Monoclinic Ba3Ga4Sn2 from first principles

This crystal was derived from Ba3Ga4Si2 (C2/m) by replacing Si by Sn.

Method
Structure relaxed by r2SCAN in the program VASP. Relaxed separately: PBEsol (GPAW) and the machine-learned potential SevenNet-l3i5.

Computing times, on virtual CPUs of a shared Intel Xeon server
Method | k-points | One run
r2SCAN (VASP) | 7×7×3 | not given
r2SCAN (GPAW) | 7×7×3 | 5.4 min on 8 CPUs
PBEsol (GPAW) | 7×7×3 | 3.1 min on 4 CPUs
SevenNet-l3i5 | n/a | under 1 s on 1 CPU
One run is the wall time to compute the 9-atom cell from scratch, at fixed geometry with those k-points, plus any analysis of its bands, orbitals and charges, which differs between methods.

The density of states is a broadened average over interpolated bands, and can be 20% or more from the value at the Fermi level itself.

Structure
The crystal is monoclinic (C2/m). Its primitive cell in extended XYZ format, in Å:
9
Lattice="6.527 -2.2714 -0.1103 6.527 2.2714 -0.1103 -0.468 0 9.3781" pbc="T T T"
Sn 4.707 0 6.689
Sn 7.879 0 2.468
Ga 0.396 0 3.638
Ga 12.19 0 5.52
Ga 3 0 8.819
Ga 9.586 0 0.338
Ba 0 0 0
Ba 4.173 0 3.036
Ba 8.413 0 6.122

Stability
At 0 K, SevenNet-l3i5 finds no imaginary vibration in a supercell of 36 atoms.

Properties
Property | Method and value
Formation energy (eV/atom) | r2SCAN gives −0.656, PBEsol gives −0.569, SevenNet-l3i5 gives −0.559
Volume per atom (Å³) | r2SCAN gives 30.87, PBEsol gives 29.96, SevenNet-l3i5 gives 31.62
Bulk modulus (GPa) | SevenNet-l3i5 gives 35
Density of states at E_F (states/eV per atom) | r2SCAN gives 0.38, PBEsol gives 0.44

It has no band gap in r2SCAN, and the states at the Fermi level are mainly Ga p and Ba d.